Relaxed structures: In4AlP3As2

In In4AlP3As2, a fraction x of the As atoms was replaced by Sb. Every composition used one cell of 20 atoms with 4 of these sites, and the atoms and the lattice relaxed.

In4AlP3As2 (Cm), relaxed in LDA (VASP):
{"group": "Cm", "cell": {"a": 7.132, "b": 4.133, "c": 17.011, "beta": 97.93}, "sites": [["Al", "2a", 0.2993, 0.5, 0.3976], ["As", "2a", 0.0501, 0, 0.1519], ["As", "2a", 0.3473, 0.5, 0.5419], ["In", "2a", 0.0996, 0.5, 0.7979], ["In", "2a", 0.1999, 0, 0.5987], ["In", "2a", 0.4027, 0, 0.209], ["In", "2a", 0.4994, 0.5, 0.9976], ["P", "2a", 0.1492, 0.5, 0.9477], ["P", "2a", 0.2494, 0, 0.748], ["P", "2a", 0.4531, 0, 0.3597]]}

In4AlP3Sb2 (Cm), relaxed in LDA (VASP):
{"group": "Cm", "cell": {"a": 7.302, "b": 4.262, "c": 17.641, "beta": 97.7}, "sites": [["Al", "2a", 0.2976, 0.5, 0.3929], ["In", "2a", 0.0996, 0.5, 0.7982], ["In", "2a", 0.2044, 0, 0.6101], ["In", "2a", 0.4065, 0, 0.214], ["In", "2a", 0.4958, 0.5, 0.9879], ["P", "2a", 0.1469, 0.5, 0.9432], ["P", "2a", 0.2506, 0, 0.7537], ["P", "2a", 0.4526, 0, 0.3588], ["Sb", "2a", 0.0489, 0, 0.1474], ["Sb", "2a", 0.3471, 0.5, 0.5438]]}
